Relaxed structures: SnS2

In SnS2, every Sn atom was replaced by Hf or Pt. Each began in the structure of SnS2, and the atoms and the lattice relaxed within its symmetry.

PtS2 (P63mc), relaxed in PBE+D3(BJ) (VASP):
{"group": "P6_3mc", "cell": {"a": 3.553, "c": 10.165}, "sites": [["Pt", "2b", "1/3", "2/3", 0.6252], ["S", "2a", 0, 0, 0.0044], ["S", "2b", "1/3", "2/3", 0.2453]]}

PtS2 (P63mc), held on the lattice of SnS2, relaxed in PBE+D3(BJ) (VASP):
{"group": "P6_3mc", "cell": {"a": 3.666, "c": 11.64}, "sites": [["Pt", "2b", "1/3", "2/3", 0.625], ["S", "2a", 0, 0, 0.0239], ["S", "2b", "1/3", "2/3", 0.226]]}
